Relaxed structures: Cd2Zn4S3Se3

In Cd2Zn4S3Se3, every Zn atom was replaced by Mg or Cu. Each began in the structure of Cd2Zn4S3Se3, and the atoms and the lattice relaxed within its symmetry.

Cd2Zn4S3Se3 (P3m1), relaxed in r2SCAN+SOC:
{"group": "P3m1", "cell": {"a": 3.991, "c": 19.977}, "sites": [["Cd", "1b", "1/3", "2/3", 0.1775], ["Cd", "1b", "1/3", "2/3", 0.8355], ["S", "1a", 0, 0, 0.6204], ["S", "1b", "1/3", "2/3", 0.304], ["S", "1b", "1/3", "2/3", 0.962], ["Se", "1a", 0, 0, 0.119], ["Se", "1c", "2/3", "1/3", 0.4613], ["Se", "1c", "2/3", "1/3", 0.777], ["Zn", "1a", 0, 0, 0.5036], ["Zn", "1a", 0, 0, 0.9965], ["Zn", "1c", "2/3", "1/3", 0.3386], ["Zn", "1c", "2/3", "1/3", 0.6547]]}

Cd2Cu4S3Se3 (P3m1), relaxed in PBEsol:
{"group": "P3m1", "cell": {"a": 3.777, "c": 19.769}, "sites": [["Cd", "1b", "1/3", "2/3", 0.1869], ["Cd", "1b", "1/3", "2/3", 0.8407], ["Cu", "1a", 0, 0, 0.5043], ["Cu", "1a", 0, 0, 0.9937], ["Cu", "1c", "2/3", "1/3", 0.3389], ["Cu", "1c", "2/3", "1/3", 0.6493], ["S", "1a", 0, 0, 0.6158], ["S", "1b", "1/3", "2/3", 0.3115], ["S", "1b", "1/3", "2/3", 0.9647], ["Se", "1a", 0, 0, 0.1158], ["Se", "1c", "2/3", "1/3", 0.4595], ["Se", "1c", "2/3", "1/3", 0.7689]]}

Cd2Cu4S3Se3 (P3m1), relaxed in r2SCAN+SOC:
{"group": "P3m1", "cell": {"a": 3.824, "c": 19.874}, "sites": [["Cd", "1b", "1/3", "2/3", 0.1862], ["Cd", "1b", "1/3", "2/3", 0.8398], ["Cu", "1a", 0, 0, 0.504], ["Cu", "1a", 0, 0, 0.9937], ["Cu", "1c", "2/3", "1/3", 0.3391], ["Cu", "1c", "2/3", "1/3", 0.6494], ["S", "1a", 0, 0, 0.6157], ["S", "1b", "1/3", "2/3", 0.3114], ["S", "1b", "1/3", "2/3", 0.9642], ["Se", "1a", 0, 0, 0.1167], ["Se", "1c", "2/3", "1/3", 0.4601], ["Se", "1c", "2/3", "1/3", 0.7696]]}
